Relaxed structures: VTaO4

One point defect at a time was put into VTaO4: O vacancy (next to 1 Ta and 2 V); Ta interstitial. The perfect cell has 24 atoms. Its lattice was held, and the atoms relaxed.

A neutral O vacancy (next to 1 Ta and 2 V) in VTaO4 (P2/c), 24-atom cell, spin-polarized, relaxed in r2SCAN:
23
Lattice="-4.5494 0 -5.0294 4.7189 0 -5.0705 4.6342 -5.5858 -0.0205" pbc="T T T"
V 2.456 -3.64 -8.852
Ta 0.163 -0.981 -8.841
O 3.771 -4.895 -7.994
O 3.509 -2.133 -8.045
O 1.188 -0.611 -7.189
O 1.362 -3.43 -7.138
Ta 4.687 -4.653 -6.283
V 2.423 -1.928 -6.322
O -1.189 -3.455 -5.508
O 3.506 -3.415 -5.535
O -0.9 -0.639 -5.46
O 3.69 -0.637 -5.472
O 5.939 -2.153 -4.657
O 1.116 -4.935 -4.642
O 5.782 -4.943 -4.647
O 1.334 -2.161 -4.624
Ta 0.095 -1.009 -3.763
V 2.358 -3.654 -3.722
O 3.652 -4.94 -2.952
O 3.416 -2.128 -2.98
O 1.075 -0.648 -2.1
Ta 4.651 -4.59 -1.273
V 2.284 -1.993 -1.324

A neutral O vacancy (next to 1 Ta and 2 V) in VTaO4 (P2/c), 24-atom cell, spin-polarized, relaxed in PBEsol:
23
Lattice="-4.5293 0 -4.9692 4.6895 0 -5.0021 4.6094 -5.5949 -0.0164" pbc="T T T"
V 2.432 -3.558 -8.743
Ta 0.125 -0.936 -8.723
O 3.717 -4.875 -7.898
O 3.527 -2.119 -7.936
O 1.336 -3.441 -7.089
O 1.186 -0.596 -7.091
V 2.417 -1.974 -6.302
Ta 4.602 -4.735 -6.162
O -1.185 -3.471 -5.412
O 3.463 -3.418 -5.417
O -0.915 -0.661 -5.371
O 3.648 -0.641 -5.422
O 1.112 -4.91 -4.55
O 5.772 -4.941 -4.568
O 1.35 -2.165 -4.644
O 5.877 -2.125 -4.635
V 2.34 -3.637 -3.681
Ta 0.181 -1.003 -3.695
O 3.625 -4.95 -2.933
O 3.379 -2.117 -2.896
O 1.123 -0.646 -2.02
Ta 4.619 -4.636 -1.271
V 2.235 -2.115 -1.3

A neutral O vacancy (next to 1 Ta and 2 V) in VTaO4 (P2/c), 24-atom cell, spin-polarized, relaxed in HSE06:
23
Lattice="-4.5698 0 -5.0325 4.7066 0 -5.0434 4.6382 -5.5849 -0.0055" pbc="T T T"
V 2.43 -3.642 -8.829
Ta 0.137 -0.981 -8.818
O 3.756 -4.894 -7.959
O 3.48 -2.127 -8.018
O 1.153 -0.616 -7.17
O 1.347 -3.435 -7.114
Ta 4.676 -4.638 -6.266
V 2.406 -1.929 -6.297
O -1.202 -3.454 -5.499
O 3.491 -3.416 -5.515
O -0.914 -0.634 -5.439
O 3.681 -0.638 -5.44
O 1.093 -4.943 -4.632
O 5.759 -4.939 -4.622
O 1.322 -2.16 -4.599
O 5.933 -2.152 -4.623
Ta 0.075 -0.999 -3.763
V 2.344 -3.658 -3.704
O 3.411 -2.125 -2.962
O 3.651 -4.938 -2.923
O 1.061 -0.648 -2.1
Ta 4.655 -4.598 -1.255
V 2.284 -1.994 -1.315

A neutral Ta interstitial in VTaO4 (P2/c), 24-atom cell, spin-polarized, relaxed in r2SCAN (doubtful):
25
Lattice="-4.5494 0 -5.0294 4.7189 0 -5.0705 4.6342 -5.5858 -0.0205" pbc="T T T"
V 2.465 -3.747 -8.848
Ta 0.495 -1.048 -8.83
O 3.735 -5.153 -7.987
O 3.458 -2.271 -7.895
O 1.346 -3.597 -7.11
O 1.264 -0.691 -7.111
Ta 4.74 -4.761 -6.333
V 2.396 -2.097 -6.206
O -1.053 -0.691 -5.514
O 3.548 -3.581 -5.424
O 3.734 -0.748 -5.348
O 6.022 -2.271 -4.77
O 5.745 -5.153 -4.679
O 1.044 -2.248 -4.663
O 1.224 -5.022 -4.65
Ta 2.381 -3.511 -3.798
Ta -0.283 -1.048 -3.795
V 2.381 -0.952 -3.798
O 3.537 -5.022 -2.946
O 3.718 -2.248 -2.933
O 1.213 -3.581 -2.171
O 1.027 -0.748 -2.248
V 2.365 -2.097 -1.389
Ta 4.655 -4.729 -1.283
O 3.415 -3.597 -0.485

A neutral Ta interstitial in VTaO4 (P2/c), 24-atom cell, spin-polarized, relaxed in PBEsol (doubtful):
25
Lattice="-4.5293 0 -4.9692 4.6895 0 -5.0021 4.6094 -5.5949 -0.0164" pbc="T T T"
V 2.445 -3.764 -8.733
Ta 0.533 -1.056 -8.717
O 3.698 -5.156 -7.924
O 3.388 -2.291 -7.759
O 1.369 -3.607 -7.012
O 1.299 -0.731 -6.984
Ta 4.709 -4.791 -6.249
V 2.389 -2.146 -6.025
O -1.099 -0.731 -5.48
O 3.61 -3.557 -5.34
O 3.698 -0.767 -5.294
O 6.031 -2.291 -4.738
O 5.721 -5.156 -4.574
O 1.207 -5.004 -4.568
O 1.01 -2.196 -4.627
Ta 2.365 -3.47 -3.747
Ta -0.333 -1.056 -3.748
V 2.365 -0.924 -3.747
O 3.523 -5.004 -2.926
O 3.719 -2.196 -2.868
O 1.12 -3.557 -2.155
O 1.031 -0.767 -2.201
V 2.341 -2.146 -1.47
Ta 4.629 -4.754 -1.263
O 3.361 -3.607 -0.483
